Relaxed structures: WMo

One point defect at a time was put into WMo: W vacancy (14-fold site); O interstitial. The perfect cell has 32 atoms. Its lattice was held, and the atoms relaxed.

A neutral W vacancy (14-fold site) in WMo (R3), 32-atom cell, relaxed in r2SCAN:
31
Lattice="0 0 8.7286 7.1296 4.1162 -2.9095 -7.1296 4.1162 -2.9095" pbc="T T T"
Mo -0.896 6.681 -3.637
W -2.669 4.63 -2.18
W 4.461 4.64 -2.188
W 1.787 6.182 -2.177
Mo -3.561 2.063 -1.455
Mo -0.813 2.515 -0.789
Mo -5.342 4.119 -0.719
Mo 1.793 4.128 -0.722
Mo -0.893 5.656 -0.73
W -3.563 6.169 0.01
W 1.793 2.059 0.743
W -2.68 3.597 0.73
W 4.463 3.59 0.719
W 0.888 6.683 0.724
Mo -0.006 4.115 1.445
Mo -0.893 1.55 2.173
Mo 2.671 4.626 2.181
Mo -4.538 4.666 2.237
Mo -1.785 6.172 2.184
W -3.562 2.063 2.911
W 0.888 2.585 3.62
W -1.786 4.12 3.636
W 5.345 4.11 3.642
W 0.876 5.661 3.646
Mo 0.015 0.04 4.418
Mo -1.782 2.062 5.089
Mo -4.453 3.601 5.094
Mo 2.678 3.618 5.083
W 0.025 4.057 5.834
Mo 3.494 2.049 7.258
W 0.025 0.029 8.681

A neutral W vacancy (14-fold site) in WMo (R3), 32-atom cell, relaxed in PBEsol:
31
Lattice="0 0 8.6828 7.0924 4.0948 -2.8943 -7.0924 4.0948 -2.8943" pbc="T T T"
Mo -0.892 6.646 -3.618
W -2.654 4.604 -2.17
W 4.437 4.615 -2.178
W 1.778 6.151 -2.164
Mo -3.541 2.052 -1.448
Mo -0.803 2.499 -0.789
Mo -5.314 4.098 -0.714
Mo 1.785 4.106 -0.718
Mo -0.887 5.625 -0.726
W -3.545 6.135 0.013
W 1.784 2.049 0.739
W -2.664 3.578 0.725
W 4.441 3.572 0.716
W 0.883 6.648 0.721
Mo -0.006 4.093 1.435
Mo -0.887 1.542 2.161
Mo -4.523 4.646 2.232
Mo 2.658 4.601 2.17
Mo -1.778 6.14 2.173
W -3.545 2.054 2.897
W 0.882 2.571 3.601
W -1.778 4.099 3.617
W 5.318 4.089 3.621
W 0.873 5.632 3.626
Mo 0.011 0.038 4.391
Mo -1.772 2.05 5.061
Mo -4.431 3.582 5.068
Mo 2.663 3.6 5.056
W 0.026 4.037 5.803
Mo 3.478 2.04 7.221
W 0.026 0.026 8.639

A neutral O interstitial in WMo (R3), 32-atom cell, relaxed in r2SCAN:
33
Lattice="0 0 8.7286 7.1296 4.1162 -2.9095 -7.1296 4.1162 -2.9095" pbc="T T T"
Mo 3.521 6.17 -4.315
Mo -0.883 6.68 -3.643
W 0.014 4.139 -2.914
W -2.676 4.628 -2.178
W 4.446 4.629 -2.202
W 1.795 6.186 -2.202
Mo 0.02 8.189 -1.454
Mo -0.879 2.59 -0.751
Mo -5.324 4.128 -0.754
Mo 1.81 4.119 -0.757
Mo -0.883 5.66 -0.736
W -3.513 6.178 -0.019
W 1.836 2.061 0.671
W -2.672 3.6 0.714
W 4.418 3.564 0.699
W 0.897 6.691 0.721
Mo 0.027 4.124 1.409
Mo -0.827 1.542 1.95
Mo 2.678 4.642 2.146
Mo -4.459 4.624 2.17
Mo -1.758 6.15 2.179
W -3.575 2.069 2.888
W 0.018 8.22 2.872
W 1.079 2.652 3.508
W -1.79 4.144 3.628
W 5.361 4.099 3.648
W 0.897 5.657 3.622
O -0.606 1.752 3.878
Mo -3.538 6.15 4.343
Mo -4.456 3.601 5.096
Mo 2.695 3.616 5.089
Mo -1.949 2.13 5.247
W 0.927 1.55 6.588

A neutral O interstitial in WMo (R3), 32-atom cell, relaxed in PBEsol:
33
Lattice="0 0 8.6828 7.0924 4.0948 -2.8943 -7.0924 4.0948 -2.8943" pbc="T T T"
Mo 3.501 6.135 -4.29
Mo -0.878 6.646 -3.625
W 0.016 4.114 -2.901
W -2.662 4.605 -2.166
W 4.425 4.599 -2.192
W 1.786 6.154 -2.191
Mo 0.018 8.151 -1.449
Mo 1.801 4.097 -0.755
Mo -0.875 2.575 -0.748
Mo -5.297 4.108 -0.75
Mo -0.877 5.631 -0.735
W -3.492 6.144 -0.017
W 1.824 2.051 0.669
W 4.398 3.549 0.695
W -2.655 3.581 0.71
W 0.894 6.657 0.715
Mo 0.027 4.103 1.399
Mo -0.82 1.537 1.944
Mo 2.664 4.617 2.137
Mo -4.434 4.6 2.157
Mo -1.747 6.117 2.167
W -3.553 2.057 2.872
W 0.018 8.175 2.857
W 1.07 2.636 3.489
W -1.78 4.12 3.609
W 5.335 4.074 3.628
W 0.893 5.626 3.601
O -0.616 1.752 3.864
Mo -3.52 6.117 4.32
Mo -4.433 3.583 5.069
Mo 2.686 3.595 5.066
Mo -1.951 2.121 5.229
W 0.922 1.543 6.547
